Trigonal InAl5P6 from first principles

InAl5P6 was modelled from InGa5Sb6 (R3; itself made from GaSb by substitution) by replacing Sb by P, then replacing Ga by Al.

Structure relaxed by HSE06 in our DFT code. Relaxed separately: r2SCAN (our DFT code) and the machine-learned potential PET-OMat-S.

Computing times, on virtual CPUs of a shared AMD EPYC server
Method | k-points | One run
HSE06 (our DFT code) | 4×4×4 | 74 s on 2 CPUs
r2SCAN (our DFT code) | 4×4×4 | 36 s on 1 CPU
v2-sregTM (VASP) | 4×4×4 | not given
SCAN (GPAW) | 4×4×4 | not given
revM11 (VASP) | 3×3×3 | not given
HSE06+BSE (VASP) | 6×6×6 | not given
PET-OMat-S | n/a | under 1 s on 1 CPU
One run is the wall time to compute the 12-atom cell from scratch, at fixed geometry with those k-points, plus any analysis of its bands, orbitals and charges, which differs between methods. The time of a method with +BSE in its name includes its semilocal bands and screening, but not the run whose gap it borrows.

The formation energy's elemental references include orthorhombic P. The hardness isn't simulated, but is estimated as 0.151 times the shear modulus, by Teter's empirical rule. In tests on known covalent crystals, that was typically within 20% of the measured hardness, and at times 50% off. It leaves out the hardening of real samples by alloying, dopants and other defects.

Property | HSE06 | r2SCAN | PET-OMat-S
Band gap (eV) | 2.59 | 2.21 | n/a
Formation energy (eV/atom) | −0.659 | −0.676 | −0.555
Volume per atom (Å³) | 21.28 | 21.32 | 21.69
Bulk modulus (GPa) | n/a | n/a | 77
Vickers hardness estimate (GPa) | n/a | n/a | 6.6

In HSE06 the gap is indirect. revM11 typically makes a semiconductor's gap 4.3 eV too wide. The hybrid revM11 in the program VASP disagrees on the band gap, giving 7.01 eV. Excitons were added by the Bethe-Salpeter equation (HSE06+BSE, in VASP), on r2SCAN bands moved rigidly to the gap of HSE06. The equation's k-mesh and limited bands can put its refractive index 5% off, or 10% near the absorption edge. HSE06's gap is often 1 to 3 eV too narrow in a wide-gap crystal, and about 1 eV in a thin film, which puts the excitons too low by as much, and an index up to 15% too high. In HSE06+BSE, the mean refractive index at 589 nm is 3.16.

At 0 K, HSE06 finds no imaginary vibration at the zone centre.

data_InAl5P6
_symmetry_space_group_name_H-M 'R3'
_symmetry_Int_Tables_number 146
_cell_length_a 6.776
_cell_length_b 6.776
_cell_length_c 19.271
_cell_angle_alpha 90
_cell_angle_beta 90
_cell_angle_gamma 120
loop_
_atom_site_label
_atom_site_fract_x
_atom_site_fract_y
_atom_site_fract_z
Al1 0.3294 0.0003 0.1666
Al2 0 0 0.9984
Al3 0 0 0.3354
In1 0 0 0.6665
P1 0.3304 0.0169 0.2898
P2 0 0 0.1225
P3 0 0 0.7975
P4 0 0 0.4601